Crystal record: Pb2FeTeO6 (Fm-3m)

Pb2FeTeO6 was modelled from Sr2FeSO6 (I4/m; itself made from Sr2CuTeO6 by substitution) by replacing S by Te, then replacing Sr by Pb.

Structure relaxed by PBEsol in the program VASP. Also run on that structure: r2SCAN+rVV10 (VASP) and WC (Quantum ESPRESSO). Relaxed separately: the machine-learned potential SevenNet-l3i5.

Computing times, on virtual CPUs of a shared server
Method | k-points | One run
PBEsol (VASP) | 7×7×7 | 2.3 min on 2 CPUs
r2SCAN+rVV10 (VASP) | 7×7×7 | 2.2 min on 4 CPUs
SevenNet-l3i5 | n/a | under 1 s on 1 CPU
One run is the wall time to compute the 10-atom cell from scratch, at fixed geometry with those k-points, plus any analysis of its bands, orbitals and charges, which differs between methods.

A machine-learned potential finds that this structure, once disturbed, distorts and gains at least 20 meV per atom. The density of states is a broadened average over interpolated bands, and can be 20% or more from the value at the Fermi level itself. The orbitals' densities at the program's own Fermi level add up to more than the PBEsol density of states. Two such values in three are over 10% too low, and some by half. PBEsol often misses the gap of magnetic compounds like this one. Bulk Pb2FeTeO6 was computed with parallel spins. At its relaxed geometry under PBEsol, one antiparallel start ends about 115 meV per magnetic atom higher, and no other order was tried.

{"space_group": "Fm-3m (No. 225)", "abc_angstrom": [8.035, 8.035, 8.035], "angles": [90, 90, 90], "sites": [["O", "24e", 0, 0, 0.2481], ["Te", "4b", 0, 0, 0.5], ["Fe", "4a", 0, 0, 0], ["Pb", "8c", 0.25, 0.25, 0.25]]}

At 0 K, SevenNet-l3i5 finds it unstable, with imaginary vibration at the zone centre (down to 166i cm⁻¹).

Formation energy (eV/atom): PBEsol gives −1.148
Spin moment per atom (μB): PBEsol gives 0.42, r2SCAN+rVV10 gives 0.41, WC gives 0.42
Volume per atom (Å³): PBEsol gives 12.97, SevenNet-l3i5 gives 13.52
Density of states at E_F (states/eV per atom): PBEsol gives 0.22, r2SCAN+rVV10 gives 0.06, WC gives 0.13

It has no band gap in PBEsol, and the states at the Fermi level are mainly Fe d.